Hexagonal TiAlB4 from first principles

TiAlB4 was modelled from TiB2 (P6/mmm) by making a 1 + 1 superlattice of Ti and Al (0001) planes.

Method
Structure relaxed by r2SCAN in our DFT code. Relaxed separately: PBEsol (our DFT code).

Computing times, on virtual CPUs of a shared Intel Xeon server
Method | k-points | One run
r2SCAN (our DFT code) | 16×16×7 | 39 s on 1 CPU
PBEsol (our DFT code) | 16×16×7 | 23 s on 1 CPU
M11-L (VASP) | 16×16×7 | not given
rSCAN (GPAW) | 16×16×7 | not given
HSE06 (our DFT code) | 15×15×7 | 36 s on 6 CPUs
RPA@r2SCAN (VASP) | n/a | not given
PBEsol+DMFT (w2dynamics) | 24×24×10 | not given
One run is the wall time to compute the 6-atom cell from scratch, at fixed geometry with those k-points, plus any analysis of its bands, orbitals and charges, which differs between methods. The RPA's time for a cell covers about twenty starts of its program, on the primitive cell and several k-meshes, which count as one run. DMFT's k-points and times are for primitive cells, which can have fewer atoms, and one run covers its bands and all the iterations of its loop.

The plasma energy is the unscreened one, from the bands' slopes on the Fermi surface, which was sampled on a fine grid of its own, and not on the k-mesh. It is not the plasmon's energy, which is shifted by transitions between bands. Among metals that have been measured, Drude fits to optical data mostly come within 10% of such values for simple and noble metals. They are up to about 40% lower for transition metals and their compounds, and lower still for strongly correlated ones. The mean over directions is a root mean square. The resistivity is only the part that phonons cause in a perfect, ordered crystal, by the Boltzmann equation with harmonic phonons and no thermal expansion. ABINIT's is scaled to our DFT code's PBEsol plasma energy. In tests, half of 74 compounds measured 1.1 to 2 times r2SCAN's value, or 1.2 to 2.1 times PBEsol's, in part from their defects. A quarter measured more, carbides often several times as much, and a few about a third less than was computed. The mean over directions is the inverse of the mean conductivity, and is near a polycrystal's value.

Properties
Property | r2SCAN | PBEsol
Formation energy (eV/atom) | −0.522 | −0.534
Volume per atom (Å³) | 8.51 | 8.43
Resistivity from phonons at 300 K (mean over directions), in μΩ cm | 11.49 | 10.81
Drude plasma energy (mean over directions), in eV | 5.32 | 5.25

It has no band gap in r2SCAN, and the states at the Fermi level are mainly Ti d and B p. It has none in HSE06 either. Dynamical mean-field theory (PBEsol+DMFT in w2dynamics; U = 3.7 eV and J = 0.57 eV on Ti d) describes the paramagnet at 600 K. Such results depend on U and J. The paramagnet is a Fermi liquid. It has a mass enhancement of 1.1 and no large unscreened d moment.

Stability
At 0 K, r2SCAN finds no imaginary vibration in a supercell of 300 atoms. The RPA's numerical error is about 5 meV per atom in a crystal with a clear gap and 15 in one without, or at times three times that, so it doesn't resolve smaller differences. In RPA@r2SCAN (VASP), at the r2SCAN geometry, this crystal's formation energy from the elements is −0.496 eV/atom.

Structure
{"space_group": "P6/mmm (No. 191)", "abc_angstrom": [2.989, 2.989, 6.596], "angles": [90, 90, 120], "sites": [["B", "4h", 0.3333, 0.6667, 0.2465], ["Al", "1a", 0, 0, 0], ["Ti", "1b", 0, 0, 0.5]]}